Relaxed structures: Sc2S3

In Sc2S3, one Sc atom in 16 (site 1 of 2) was replaced by Li or Pd. All runs used one cell of 40 atoms, in which the atoms and the lattice relaxed.

Li substituting for Sc (site 1 of 2) in Sc2S3 (Fddd), 1 in 16, spin-polarized, relaxed in r2SCAN:
40
Lattice="-7.3931 -0.0099 0 0.0139 10.3898 0 -0.007 -5.1949 -11.0772" pbc="T T T"
S -5.482 -5.197 -11.075
S -5.614 -0.013 -11.075
Sc -5.548 -2.605 -10.999
Sc -1.845 2.595 -11.025
S -3.644 -2.665 -9.276
S -0.059 -2.535 -9.276
S -7.358 2.554 -9.348
S -3.724 2.626 -9.348
Sc -7.385 0.052 -9.203
Sc -3.698 5.128 -9.203
Li -5.541 2.59 -7.511
Sc -1.852 -2.6 -7.389
S -1.799 -0.041 -7.326
S -5.632 0.063 -7.297
S -5.451 5.117 -7.297
S -1.891 5.231 -7.326
Sc -3.726 0.034 -5.623
Sc -7.357 5.146 -5.623
S -3.628 -2.593 -5.547
Sc -7.39 -0.004 -5.487
S -7.341 2.568 -5.468
S -3.742 2.612 -5.468
Sc -3.693 5.184 -5.487
S -0.062 7.783 -5.547
S -1.921 -0.042 -3.757
S -1.768 5.232 -3.757
S -5.485 0.037 -3.744
Sc -5.541 2.59 -3.652
S -5.597 5.143 -3.744
Sc -1.838 7.79 -3.687
Sc -3.695 -0.011 -1.858
Sc 0.005 5.201 -1.858
S -7.331 2.63 -1.773
S -3.751 2.55 -1.773
S -0.04 7.742 -1.819
S -3.635 7.838 -1.819
S -1.919 0.01 -0.009
Sc -1.845 2.595 -0.034
S -1.771 5.18 -0.009
Sc -5.534 7.785 -0.025

Li substituting for Sc (site 1 of 2) in Sc2S3 (Fddd), 1 in 16, spin-polarized, relaxed in PBEsol (doubtful):
40
Lattice="-7.31 -0.0041 0 0.0057 10.2471 0 -0.0029 -5.1235 -10.8984" pbc="T T T"
Sc -5.484 -2.565 -10.837
Sc -1.826 2.561 -10.843
S -7.282 2.541 -9.173
S -3.68 2.576 -9.173
S -3.614 -2.603 -9.114
S -0.044 -2.523 -9.114
Sc -7.285 0.055 -9.049
Sc -3.677 5.062 -9.049
Sc -1.829 -2.563 -7.27
Li -5.481 2.559 -7.263
S -5.549 0.014 -7.209
S -1.788 -0.02 -7.233
S -5.413 5.103 -7.209
S -1.865 5.142 -7.233
S -3.605 -2.555 -5.457
Sc -3.684 0.051 -5.536
Sc -7.278 5.066 -5.536
S -0.047 7.677 -5.457
Sc -7.3 0.019 -5.414
S -7.288 2.545 -5.372
S -3.674 2.573 -5.372
Sc -3.662 5.099 -5.414
S -5.437 0.021 -3.675
S -1.884 -0.027 -3.682
S -5.525 5.097 -3.675
S -1.768 5.148 -3.682
Sc -5.481 2.559 -3.621
Sc -1.823 7.684 -3.635
Sc -3.651 -0.005 -1.835
S -3.698 2.536 -1.761
S -7.264 2.582 -1.761
Sc -0.001 5.127 -1.835
S -3.614 7.713 -1.799
S -0.033 7.655 -1.799
S -5.44 0.002 -0.007
S -1.879 0.011 -0.009
Sc -1.826 2.561 -0.032
S -5.522 5.116 -0.007
S -1.774 5.111 -0.009
Sc -5.478 7.682 -0.019

Pd substituting for Sc (site 1 of 2) in Sc2S3 (Fddd), 1 in 16, spin-polarized, relaxed in r2SCAN:
40
Lattice="-7.4212 0.0114 0 -0.0161 10.3735 0 0.008 -5.1868 -11.0345" pbc="T T T"
Sc -5.562 -2.585 -10.972
Sc -1.859 2.596 -10.961
S -7.361 2.58 -9.252
S -3.779 2.624 -9.252
S -3.654 -2.652 -9.244
S -0.049 -2.529 -9.244
Sc -0.003 0.052 -9.197
Sc -3.716 5.141 -9.197
Sc -1.851 -2.591 -7.37
S -1.785 -0.036 -7.299
S -5.614 0.205 -7.304
Pd -5.57 2.602 -7.297
S -5.526 4.999 -7.304
S -1.933 5.229 -7.299
Sc -3.697 0.037 -5.584
Sc -0.022 5.155 -5.584
S -3.644 -2.582 -5.532
S -0.058 -2.599 -5.532
Sc -7.42 0.007 -5.46
S -7.344 2.587 -5.538
S -3.795 2.617 -5.538
Sc -3.72 5.196 -5.46
S -1.912 -0.032 -3.742
S -5.493 0.054 -3.749
S -5.647 5.15 -3.749
S -1.807 5.225 -3.742
Sc -1.867 7.783 -3.666
Sc -5.57 2.602 -3.649
Sc -3.711 0 -1.844
S -7.366 2.644 -1.783
S -3.774 2.56 -1.783
Sc -0.008 5.193 -1.844
S -0.078 7.736 -1.783
S -3.657 7.83 -1.783
S -5.493 0.007 -0.003
S -1.924 0.009 -0.007
Sc -1.859 2.596 -0.041
S -5.647 5.196 -0.003
S -1.795 5.183 -0.007
Sc -5.578 7.789 -0.025

Pd substituting for Sc (site 1 of 2) in Sc2S3 (Fddd), 1 in 16, spin-polarized, relaxed in PBEsol:
40
Lattice="-7.3278 0.0109 0 -0.0153 10.2361 0 0.0077 -5.118 -10.8813" pbc="T T T"
Sc -5.492 -2.551 -10.829
Sc -1.836 2.562 -10.807
S -3.621 -2.6 -9.102
S -0.036 -2.513 -9.102
Sc -0.001 0.049 -9.067
S -7.276 2.563 -9.097
S -3.724 2.571 -9.097
Sc -3.67 5.075 -9.067
Sc -1.828 -2.556 -7.268
S -1.775 -0.019 -7.213
S -5.528 0.185 -7.219
Pd -5.5 2.567 -7.21
S -5.472 4.95 -7.219
S -1.897 5.142 -7.213
S -3.619 -2.545 -5.453
Sc -3.649 0.036 -5.5
S -7.269 2.55 -5.472
S -3.73 2.584 -5.472
Sc -0.023 5.087 -5.5
S -0.052 7.669 -5.453
Sc -7.324 0.005 -5.392
Sc -3.675 5.129 -5.392
S -5.435 0.036 -3.684
S -1.874 -0.015 -3.673
S -5.564 5.098 -3.684
S -1.798 5.139 -3.673
Sc -5.5 2.567 -3.606
Sc -1.843 7.68 -3.615
Sc -3.663 -0.001 -1.819
S -3.713 2.542 -1.774
S -7.286 2.592 -1.774
Sc -0.008 5.124 -1.819
S -3.622 7.707 -1.765
S -0.065 7.652 -1.765
S -5.446 0.007 -0.002
S -1.878 0.008 -0.006
Sc -1.836 2.562 -0.035
S -5.553 5.128 -0.002
S -1.794 5.115 -0.006
Sc -5.507 7.685 -0.016
